Pb6TeSe3Br4 (P1)

This crystal was built from Pb3S2Br2 (C2/m) by replacing S by Te, then replacing 75% of the Te by Se in an ordered pattern.

Structure relaxed by r2SCAN in the program VASP. Also run on that structure: G0W0@r2SCAN (VASP).

Computing times, on virtual CPUs of a shared AMD EPYC server
Method | k-points | One run
r2SCAN (VASP) | 3×3×3 | 5.4 min on 6 CPUs
revTPSS (VASP) | 3×3×3 | 6 min on 6 CPUs
HSE06 (VASP) | 2×2×2 | 5.4 min on 16 CPUs
G0W0@r2SCAN (VASP) | 2×2×2 | 21 min on 16 CPUs
evGW@r2SCAN (VASP) | 2×1×1 | 7.1 min on 16 CPUs
One run is the wall time to compute the 14-atom cell from scratch, at fixed geometry with those k-points, plus any analysis of its bands, orbitals and charges, which differs between methods.

The G0W0@r2SCAN gap is rough, as its basis and k-mesh aren't fully converged. Spin-orbit coupling is left out of the properties listed below, though the crystal holds Pb and Te. The formation energy's elemental references include the Br2 molecule.

Property | Method and value
Band gap (eV) | r2SCAN gives 1.46, G0W0@r2SCAN gives 1.74
Formation energy (eV/atom) | r2SCAN gives −0.852
Volume per atom (Å³) | r2SCAN gives 35.87
Harmonic-mean electron mass (m_e) | r2SCAN gives 0.295

In r2SCAN the gap is direct in this ordered cell; the valence edge is mainly Se p and Pb s; the conduction edge is mainly Pb p. evGW@r2SCAN tends to overestimate gaps. The self-consistent evGW@r2SCAN in the program VASP gives a band gap of 1.72 eV. PBEsol in the program GPAW disagrees on the band gap, giving 0.97 eV.

At 0 K, the machine-learned potential PET-MAD-S 1.6 finds no imaginary vibration in a supercell of 28 atoms. Its r2SCAN energy of mixing from Pb3Te2Br2 and Pb3Se2Br2 in the C2/m structure is +5 meV/atom.

The crystal is triclinic, P1 (No. 1), with a = 7.645 Å, b = 8.835 Å, c = 9.083 Å, α = 60.9°, β = 71.7°, γ = 73.2°. Its sites are Te (0.762, 0.872, 0.873); Se (0.743, 0.363, 0.905), (0.265, 0.132, 0.104), (0.256, 0.635, 0.102); Br (0.266, 0.110, 0.653), (0.246, 0.613, 0.643), (0.733, 0.889, 0.355), (0.736, 0.390, 0.356); Pb (0.006, 0.001, 0.007), (0.003, 0.488, 0.006), (0.480, 0.266, 0.233), (0.481, 0.765, 0.226), (0.509, 0.728, 0.769), (0.514, 0.248, 0.768).